Relaxed structures: Nb3MnS6

In Nb3MnS6, one Mn atom in 4 was replaced by Cr, Cu or Cd. All runs used one cell of 40 atoms, in which the atoms and the lattice relaxed.

Nb3MnS6 (P6322), spin-polarized, relaxed in r2SCAN:
{"group": "P6_322", "cell": {"a": 5.823, "c": 12.565}, "sites": [["Mn", "2d", "1/3", "2/3", 0.75], ["Nb", "2a", 0, 0, 0], ["Nb", "4f", "1/3", "2/3", 0.0014], ["S", "12i", 0.0015, 0.3326, 0.1239]]}

Nb3MnS6 (P6322), spin-polarized, relaxed in PBEsol:
{"group": "P6_322", "cell": {"a": 5.74, "c": 12.001}, "sites": [["Mn", "2d", "1/3", "2/3", 0.75], ["Nb", "2a", 0, 0, 0], ["Nb", "4f", "1/3", "2/3", 0.0011], ["S", "12i", 0.003, 0.3327, 0.13]]}

Cr substituting for Mn in Nb3MnS6 (P6322), 1 in 4, spin-polarized, relaxed in r2SCAN:
{"group": "P312", "cell": {"a": 5.813, "c": 24.94}, "sites": [["Cr", "1c", "1/3", "2/3", 0], ["Mn", "1d", "1/3", "2/3", 0.5], ["Mn", "2i", "2/3", "1/3", 0.248], ["Nb", "2g", 0, 0, 0.1205], ["Nb", "2g", 0, 0, 0.374], ["Nb", "2h", "1/3", "2/3", 0.1225], ["Nb", "2h", "1/3", "2/3", 0.3733], ["Nb", "2i", "2/3", "1/3", 0.1199], ["Nb", "2i", "2/3", "1/3", 0.3746], ["S", "6l", 0.0017, 0.3326, 0.6886], ["S", "6l", 0.0027, 0.3354, 0.0584], ["S", "6l", 0.331, 0.0001, 0.1837], ["S", "6l", 0.3326, 0.0016, 0.5635]]}

Cr substituting for Mn in Nb3MnS6 (P6322), 1 in 4, spin-polarized, relaxed in PBEsol:
{"group": "P312", "cell": {"a": 5.733, "c": 23.985}, "sites": [["Cr", "1c", "1/3", "2/3", 0], ["Mn", "1d", "1/3", "2/3", 0.5], ["Mn", "2i", "2/3", "1/3", 0.2495], ["Nb", "2g", 0, 0, 0.1222], ["Nb", "2g", 0, 0, 0.3753], ["Nb", "2h", "1/3", "2/3", 0.1235], ["Nb", "2h", "1/3", "2/3", 0.3747], ["Nb", "2i", "2/3", "1/3", 0.1219], ["Nb", "2i", "2/3", "1/3", 0.3757], ["S", "6l", 0, 0.333, 0.0574], ["S", "6l", 0.0022, 0.3314, 0.1878], ["S", "6l", 0.0033, 0.3326, 0.6899], ["S", "6l", 0.3329, 0.003, 0.5597]]}

Cu substituting for Mn in Nb3MnS6 (P6322), 1 in 4, spin-polarized, relaxed in r2SCAN:
{"group": "P312", "cell": {"a": 5.824, "c": 24.933}, "sites": [["Cu", "1c", "1/3", "2/3", 0], ["Mn", "1d", "1/3", "2/3", 0.5], ["Mn", "2i", "2/3", "1/3", 0.2481], ["Nb", "2g", 0, 0, 0.1217], ["Nb", "2g", 0, 0, 0.3741], ["Nb", "2h", "1/3", "2/3", 0.1221], ["Nb", "2h", "1/3", "2/3", 0.3733], ["Nb", "2i", "2/3", "1/3", 0.121], ["Nb", "2i", "2/3", "1/3", 0.3748], ["S", "6l", 0.0014, 0.3325, 0.6884], ["S", "6l", 0.0019, 0.3335, 0.1843], ["S", "6l", 0.3325, 0.0014, 0.5635], ["S", "6l", 0.3326, 0.0025, 0.0597]]}

Cu substituting for Mn in Nb3MnS6 (P6322), 1 in 4, spin-polarized, relaxed in PBEsol:
{"group": "P312", "cell": {"a": 5.737, "c": 23.867}, "sites": [["Cu", "1c", "1/3", "2/3", 0], ["Mn", "1d", "1/3", "2/3", 0.5], ["Mn", "2i", "2/3", "1/3", 0.2492], ["Nb", "2g", 0, 0, 0.1259], ["Nb", "2g", 0, 0, 0.3735], ["Nb", "2h", "1/3", "2/3", 0.1258], ["Nb", "2h", "1/3", "2/3", 0.3731], ["Nb", "2i", "2/3", "1/3", 0.1248], ["Nb", "2i", "2/3", "1/3", 0.3743], ["S", "6l", 0.0023, 0.3328, 0.6916], ["S", "6l", 0.0031, 0.334, 0.1909], ["S", "6l", 0.3322, 0.0047, 0.0602], ["S", "6l", 0.3323, 0.0029, 0.5608]]}

Cd substituting for Mn in Nb3MnS6 (P6322), 1 in 4, spin-polarized, relaxed in r2SCAN:
{"group": "P312", "cell": {"a": 5.83, "c": 25.546}, "sites": [["Cd", "1c", "1/3", "2/3", 0], ["Mn", "1d", "1/3", "2/3", 0.5], ["Mn", "2i", "2/3", "1/3", 0.2543], ["Nb", "2g", 0, 0, 0.132], ["Nb", "2g", 0, 0, 0.3771], ["Nb", "2h", "1/3", "2/3", 0.1326], ["Nb", "2h", "1/3", "2/3", 0.3764], ["Nb", "2i", "2/3", "1/3", 0.1314], ["Nb", "2i", "2/3", "1/3", 0.3778], ["S", "6l", 0.0014, 0.3325, 0.6838], ["S", "6l", 0.0022, 0.3332, 0.1926], ["S", "6l", 0.3325, 0.0013, 0.562], ["S", "6l", 0.3326, 0.0039, 0.071]]}

Cd substituting for Mn in Nb3MnS6 (P6322), 1 in 4, spin-polarized, relaxed in PBEsol:
{"group": "P312", "cell": {"a": 5.745, "c": 24.598}, "sites": [["Cd", "1c", "1/3", "2/3", 0], ["Mn", "1d", "1/3", "2/3", 0.5], ["Mn", "2i", "2/3", "1/3", 0.2566], ["Nb", "2g", 0, 0, 0.137], ["Nb", "2g", 0, 0, 0.3777], ["Nb", "2h", "1/3", "2/3", 0.1375], ["Nb", "2h", "1/3", "2/3", 0.3773], ["Nb", "2i", "2/3", "1/3", 0.1362], ["Nb", "2i", "2/3", "1/3", 0.3783], ["S", "6l", 0.0027, 0.3328, 0.6855], ["S", "6l", 0.003, 0.3332, 0.1998], ["S", "6l", 0.3323, 0.0043, 0.0733], ["S", "6l", 0.3325, 0.0029, 0.5588]]}
